Orthorhombic Sr4IrNiO8 from first principles

The starting structure is that of Sr4FeTaO8 (Cmmm), with Fe replaced by Ni, and Ta replaced by Ir.

VASP relaxed the atoms and the lattice in PBE+U, with PBE PAW potentials (O, Ni_pv, Sr_sv, Ir), a 520 eV cutoff, Gaussian smearing of 0.05 eV, U = 6.2 eV on Ni d and 4×4×2 k-points along the computed cell's own vectors. r2SCAN was run once at that geometry, with no U, from the same starting spins. The spins are collinear and spin–orbit coupling is left out, so no moment has an orbital part. An atom's moment is the part within a sphere round it, so the atoms' moments needn't add up to the cell's. In a test, such moments on V to Ni lay typically 0.2 to 0.4 μB from measured ordered moments. In a test, a search of spin orders like the one below ended with antiparallel spins for three in four known antiferromagnets, and with parallel ones for seven in eight ferromagnets.

Computing times, on virtual CPUs of a shared Intel Xeon server
Method | k-points | Work | Runs | Total CPU time
PBE+U (VASP) | 4×4×2 | 1 cell of 28 atoms, relaxed | 14 | 12 h
r2SCAN (VASP) | 4×4×2 | 1 cell of 28 atoms, fixed geometry | 1 | 1.9 h
A total includes any relaxation, mostly from another method's geometry, and further runs for band edges, spin states, other properties or references, whose cells and meshes can differ.

The PBE+U formation energy is against the pure elements, each relaxed by the same method but with no U on Ni. It includes the fitted corrections of Wang et al. (2021) that the Materials Project uses: −0.687 eV for each O and −2.541 eV for each Ni. In a test on known compounds, such values lay typically 0.05 eV per atom from measured enthalpies, and over 0.18 in one case of ten. It doesn't show whether the crystal is stable against other compounds.

The crystal is orthorhombic (Cmmm). Its 28-atom cell in POSCAR format:
Sr4IrNiO8
1.0
0 0 -5.5949
-5.5921 0 0
0 12.7165 0
O Ni Sr Ir
16 2 8 2
Direct
0.2584 0.2556 0
0.7416 0.7444 0
0.2584 0.7444 0
0.7416 0.2556 0
0 0.5 0.6646
0.5 0.5 0.159
0.5 0.5 0.841
0 0.5 0.3354
0.2584 0.7556 0.5
0.7416 0.2444 0.5
0.2584 0.2444 0.5
0.7416 0.7556 0.5
0 0 0.1646
0.5 0 0.659
0.5 0 0.341
0 0 0.8354
0 0 0
0 0.5 0.5
0 0.5 0.8534
0.5 0.5 0.356
0.5 0.5 0.644
0 0.5 0.1466
0 0 0.3534
0.5 0 0.856
0.5 0 0.144
0 0 0.6466
0.5 0.5 0
0.5 0 0.5

Spin moments in μB, in the same order of atoms:
PBE+U: 0.23 0.23 0.23 0.23 −0.10 0.07 0.07 −0.10 −0.23 −0.23 −0.23 −0.23 0.10 −0.07 −0.07 0.10 1.79 −1.79 0.00 −0.01 −0.01 0.00 0.00 0.01 0.01 0.00 1.48 −1.48
r2SCAN: 0.26 0.26 0.26 0.26 −0.10 0.07 0.07 −0.10 −0.26 −0.26 −0.26 −0.26 0.10 −0.07 −0.07 0.10 1.73 −1.73 0.00 0.00 0.00 0.00 0.00 0.00 0.00 0.00 1.55 −1.55

Net spin moment of the 28-atom cell: PBE+U gives 0.00 μB, r2SCAN gives 0.00 μB
Formation energy: PBE+U gives −2.390 eV/atom
Volume: PBE+U gives 14.21 Å³ per atom

In PBE+U the state given has antiparallel spins that cancel, and a gap at the computed k-points. Its spins started with sizes of 1 μB on Ni and 1 μB on Ir. The cell was doubled to hold this order. The crystal was first relaxed from a start with parallel spins, and two other patterns of signs were then tried at that geometry. The lower lay 6 meV per atom of Ir or Ni below the first state, so it was relaxed in its turn and is the one given. The first had parallel spins, with a net moment of 10.00 μB for this cell. So small a difference leaves the true order open. The relaxation kept the symmetry of the atoms and their starting spins. Any distortions of under 0.02 Å were then averaged out.